Relaxed structures: NaCu3ZrSe2S2

In NaCu3ZrSe2S2, a fraction x of the Se atoms was replaced by Te. Every composition used one cell of 9 atoms with 2 of these sites, and the atoms and the lattice relaxed.

NaCu3ZrSe2S2 (Cmm2), relaxed in HSE06 (our DFT code):
{"group": "Cmm2", "cell": {"a": 8.085, "b": 8.608, "c": 5.876}, "sites": [["Cu", "2b", 0, 0.5, 0.9975], ["Cu", "4c", 0.25, 0.25, 0.481], ["Na", "2a", 0, 0, 0.0701], ["S", "4e", 0, 0.2778, 0.2557], ["Se", "4d", 0.2452, 0, 0.732], ["Zr", "2b", 0, 0.5, 0.4951]]}

NaCu3ZrSe2S2 (Cmm2), relaxed in PBEsol (our DFT code):
{"group": "Cmm2", "cell": {"a": 7.736, "b": 8.655, "c": 5.697}, "sites": [["Cu", "2b", 0, 0.5, 0.9941], ["Cu", "4c", 0.25, 0.25, 0.4737], ["Na", "2a", 0, 0, 0.1131], ["S", "4e", 0, 0.282, 0.2427], ["Se", "4d", 0.2323, 0, 0.7328], ["Zr", "2b", 0, 0.5, 0.4943]]}

NaCu3ZrSe2S2 (Cmm2), relaxed in r2SCAN (our DFT code):
{"group": "Cmm2", "cell": {"a": 7.93, "b": 8.636, "c": 5.789}, "sites": [["Cu", "2b", 0, 0.5, 0.9972], ["Cu", "4c", 0.25, 0.25, 0.4757], ["Na", "2a", 0, 0, 0.0882], ["S", "4e", 0, 0.2792, 0.2496], ["Se", "4d", 0.2386, 0, 0.7339], ["Zr", "2b", 0, 0.5, 0.4962]]}

NaCu3ZrSe2S2 (Cmm2), relaxed in LDA (CP2K):
{"group": "Cmm2", "cell": {"a": 7.685, "b": 8.536, "c": 5.646}, "sites": [["Cu", "2b", 0, 0.5, 0.9953], ["Cu", "4c", 0.25, 0.25, 0.4758], ["Na", "2a", 0, 0, 0.1044], ["S", "4e", 0, 0.2805, 0.2426], ["Se", "4d", 0.2317, 0, 0.7341], ["Zr", "2b", 0, 0.5, 0.4954]]}

NaCu3ZrTeSeS2 (Cm), relaxed in PBEsol (our DFT code):
{"group": "Cm", "cell": {"a": 7.889, "b": 8.55, "c": 5.763, "beta": 93.58}, "sites": [["Cu", "2a", 0.0142, 0.5, 0.0098], ["Cu", "4b", 0.2595, 0.2455, 0.5297], ["Na", "2a", 0.4068, 0.5, 0.8611], ["S", "4b", 0.024, 0.2781, 0.7623], ["Se", "2a", 0.2741, 0.5, 0.2956], ["Te", "2a", 0.2263, 0, 0.2359], ["Zr", "2a", 0.0118, 0.5, 0.5135]]}

NaCu3ZrTeSeS2 (Cm), relaxed in r2SCAN (our DFT code):
{"group": "Cm", "cell": {"a": 8.025, "b": 8.642, "c": 5.831, "beta": 93.26}, "sites": [["Cu", "2a", 0.0127, 0.5, 0.0096], ["Cu", "4b", 0.2588, 0.2452, 0.529], ["Na", "2a", 0.4159, 0.5, 0.8698], ["S", "4b", 0.0217, 0.2788, 0.7585], ["Se", "2a", 0.2696, 0.5, 0.2939], ["Te", "2a", 0.2294, 0, 0.2386], ["Zr", "2a", 0.0113, 0.5, 0.5131]]}

NaCu3ZrTeSeS2 (Cm), relaxed in LDA (CP2K):
{"group": "Cm", "cell": {"a": 7.828, "b": 8.434, "c": 5.711, "beta": 93.72}, "sites": [["Cu", "2a", 0.0162, 0.5, 0.0088], ["Cu", "4b", 0.2611, 0.247, 0.5312], ["Na", "2a", 0.3968, 0.5, 0.8592], ["S", "4b", 0.0261, 0.2765, 0.764], ["Se", "2a", 0.2756, 0.5, 0.2962], ["Te", "2a", 0.2256, 0, 0.2326], ["Zr", "2a", 0.0114, 0.5, 0.5129]]}

NaCu3ZrTe2S2 (Cmm2), relaxed in PBEsol (our DFT code):
{"group": "Cmm2", "cell": {"a": 7.974, "b": 8.884, "c": 5.736}, "sites": [["Cu", "2b", 0, 0.5, 0.9832], ["Cu", "4c", 0.25, 0.25, 0.4559], ["Na", "2a", 0, 0, 0.2037], ["S", "4e", 0, 0.2872, 0.2275], ["Te", "4d", 0.2198, 0, 0.7349], ["Zr", "2b", 0, 0.5, 0.4765]]}

NaCu3ZrTe2S2 (Cmm2), relaxed in r2SCAN (our DFT code):
{"group": "Cmm2", "cell": {"a": 8.133, "b": 8.955, "c": 5.814}, "sites": [["Cu", "2b", 0, 0.5, 0.9841], ["Cu", "4c", 0.25, 0.25, 0.459], ["Na", "2a", 0, 0, 0.1847], ["S", "4e", 0, 0.287, 0.2334], ["Te", "4d", 0.2236, 0, 0.7341], ["Zr", "2b", 0, 0.5, 0.478]]}

NaCu3ZrTe2S2 (Cmm2), relaxed in LDA (CP2K):
{"group": "Cmm2", "cell": {"a": 7.926, "b": 8.809, "c": 5.681}, "sites": [["Cu", "2b", 0, 0.5, 0.9848], ["Cu", "4c", 0.25, 0.25, 0.453], ["Na", "2a", 0, 0, 0.2069], ["S", "4e", 0, 0.287, 0.226], ["Te", "4d", 0.2191, 0, 0.7363], ["Zr", "2b", 0, 0.5, 0.4775]]}
